GaY2BP4 (Pm)

This crystal was derived from GaAl2BN4 (Pm; itself made from AlN by substitution) by replacing Al by Y, then replacing N by P.

We optimised the atoms and lattice with plane-wave PBEsol in VASP, keeping the symmetry. For comparison we relaxed it with the machine-learned potential PET-MAD-S 1.6.

Computing times, on virtual CPUs of a shared server
Method | k-points | One run
PBEsol (VASP) | 7×11×6 | 3.1 min on 2 CPUs
TPSS (VASP) | 7×11×6 | 3.9 min on 6 CPUs
PET-MAD-S 1.6 | n/a | under 1 s on 1 CPU
One run is the wall time to compute the 8-atom cell from scratch, at fixed geometry with those k-points, plus any analysis of its bands, orbitals and charges, which differs between methods.

The density of states is a broadened average over interpolated bands, and can be 20% or more from the value at the Fermi level itself. The formation energy's elemental references include orthorhombic P.

The crystal is monoclinic (Pm). Its primitive cell in extended XYZ format, in Å:
8
Lattice="5.5463 0 0.0827 0 3.6755 0 0.0494 0 7.6766" pbc="T T T"
B 2.466 1.838 6.68
P 0.354 0 2.844
P 3.187 1.838 0.833
P 3.671 1.838 5.128
P 1.37 0 6.629
Y 3.096 0 2.886
Y 0.377 1.838 0.849
Ga 5.199 0 5.149

At 0 K, PET-MAD-S 1.6 finds no imaginary vibration in a supercell of 32 atoms.

Method | Formation energy (eV/atom) | Volume per atom (Å³) | Bulk modulus (GPa) | Density of states at E_F (states/eV per atom)
PBEsol | −0.697 | 19.56 | n/a | 0.14
PET-MAD-S 1.6 | −0.824 | 20.20 | 85 | n/a

It has no band gap in PBEsol, and the states at the Fermi level are mainly P p and Y d.